Relaxed structures: Er2Si2O7

In Er2Si2O7, every Er atom was replaced by Sc, Y or Lu. Each began in the structure of Er2Si2O7, and the atoms and the lattice relaxed within its symmetry.

Sc2Si2O7 (C2/m), held on the lattice of Er2Si2O7, relaxed in PBEsol:
{"group": "C2/m", "cell": {"a": 6.834, "b": 8.888, "c": 4.737, "beta": 101.63}, "sites": [["O", "2c", 0, 0, 0.5], ["O", "4i", 0.1126, 0.5, 0.2822], ["O", "8j", 0.2327, 0.1535, 0.2078], ["Sc", "4g", 0, 0.3139, 0], ["Si", "4i", 0.2189, 0, 0.4054]]}
